Relaxed structures: Co4Al3Fe

Biaxial strain was applied to Co4Al3Fe in the (100) plane. Positive strain is tensile. The atoms and the rest of the lattice relaxed, so that the only stress is the imposed one.

Co4Al3Fe (P4/mmm), +1% biaxial strain in the (100) plane, spin-polarized, relaxed in PBE (GPAW):
{"group": "Pmmm", "cell": {"a": 2.913, "b": 5.626, "c": 5.747}, "sites": [["Al", "1a", 0, 0, 0], ["Al", "1e", 0, 0.5, 0], ["Al", "1g", 0, 0.5, 0.5], ["Co", "4v", 0.5, 0.2465, 0.2536], ["Fe", "1c", 0, 0, 0.5]]}

Co4Al3Fe (P4/mmm), +2% biaxial strain in the (100) plane, spin-polarized, relaxed in PBE (GPAW):
{"group": "Pmmm", "cell": {"a": 2.942, "b": 5.573, "c": 5.803}, "sites": [["Al", "1a", 0, 0, 0], ["Al", "1e", 0, 0.5, 0], ["Al", "1g", 0, 0.5, 0.5], ["Co", "4v", 0.5, 0.2465, 0.2537], ["Fe", "1c", 0, 0, 0.5]]}

Co4Al3Fe (P4/mmm), +3% biaxial strain in the (100) plane, spin-polarized, relaxed in PBE (GPAW):
{"group": "Pmmm", "cell": {"a": 2.971, "b": 5.529, "c": 5.86}, "sites": [["Al", "1a", 0, 0, 0], ["Al", "1e", 0, 0.5, 0], ["Al", "1g", 0, 0.5, 0.5], ["Co", "4v", 0.5, 0.2465, 0.2539], ["Fe", "1c", 0, 0, 0.5]]}

Co4Al3Fe (P4/mmm), +3% biaxial strain in the (100) plane, other dimensions held, spin-polarized, relaxed in PBE (GPAW):
{"group": "Pmmm", "cell": {"a": 2.971, "b": 5.69, "c": 5.86}, "sites": [["Al", "1a", 0, 0, 0], ["Al", "1e", 0, 0.5, 0], ["Al", "1g", 0, 0.5, 0.5], ["Co", "4v", 0.5, 0.2461, 0.2542], ["Fe", "1c", 0, 0, 0.5]]}
